Relaxed structures: MoFeB

In MoFeB, every Mo atom was replaced by Cr, Nb or W. Each began in the structure of MoFeB, and the atoms and the lattice relaxed within its symmetry.

CrFeB (Fmmm), held on the lattice of MoFeB, spin-polarized, relaxed in PBE (VASP):
{"group": "Fmmm", "cell": {"a": 4.546, "b": 7.486, "c": 7.654}, "sites": [["B", "8f", 0.25, 0.25, 0.25], ["Cr", "8h", 0, 0.1702, 0], ["Fe", "8i", 0, 0, 0.3261]]}
